Crystal record: Sr4Au6GaSi (Fmm2)

This crystal was modelled from Ba2Au3Ge (Pmm2) by replacing Ge by Ga, then replacing Ba by Sr, then replacing 50% of the Ga by Si in an ordered pattern.

Structure relaxed by r2SCAN in our DFT code. Relaxed separately: the hybrid HSE06 (our DFT code), PBEsol (our DFT code) and the hybrid HSE12s+SOC (our DFT code).

Computing times, on virtual CPUs of a shared AMD EPYC server
Method | k-points | One run
r2SCAN (our DFT code) | 5×5×5 | 2.7 min on 1 CPU
PBEsol (our DFT code) | 5×5×5 | 1.7 min on 1 CPU
SCAN (VASP) | 5×5×5 | not given
SCAN+rVV10 (VASP) | 5×5×5 | not given
HSE12s+SOC (our DFT code) | 5×5×5 | 7.4 min on 16 CPUs
HSE06 (our DFT code) | 5×5×5 | 91 s on 8 CPUs
One run is the wall time to compute the 12-atom cell from scratch, at fixed geometry with those k-points, plus any analysis of its bands, orbitals and charges, which differs between methods.

HSE06 tends to make a metal's bands too wide and its moments too large, so a GGA is often nearer to measurement. HSE12s+SOC tends to make a metal's bands too wide and its moments too large, so a GGA is often nearer to measurement. HSE12s is a refit of the screened hybrid HSE06, with more exact exchange of half the range. The density of states is a broadened average over interpolated bands, and can be 20% or more from the value at the Fermi level itself.

The crystal is orthorhombic (Fmm2). Its primitive cell in POSCAR format:
Sr4Au6GaSi
1.0
-4.0456 4.6205 0
-4.0456 -4.6205 0
4.0456 0 7.9872
Si Ga Sr Au
1 1 4 6
Direct
0.4087 0.9087 0.8173
0.9051 0.4051 0.8102
0.0021 0.0021 0.0043
0.5021 0.5021 0.0043
0.492 0.992 0.4838
0.9918 0.4918 0.4838
0.9124 0.9213 0.3337
0.4213 0.4124 0.3337
0.1012 0.0855 0.6867
0.5855 0.6012 0.6867
0.0687 0.5687 0.1374
0.5638 0.0638 0.1276

Property | r2SCAN | HSE06 | PBEsol | HSE12s+SOC
Formation energy (eV/atom) | −0.749 | −0.655 | −0.666 | n/a
Volume per atom (Å³) | 24.88 | 25.21 | 24.08 | 25.13
Density of states within 0.4 eV of E_F (states/eV per atom) | 0.44 | 0.36 | 0.47 | 0.39

It has no band gap in r2SCAN. It has none in HSE12s+SOC or HSE06 either.

At 0 K, r2SCAN finds it unstable, with imaginary vibration at the zone centre (down to 63i cm⁻¹).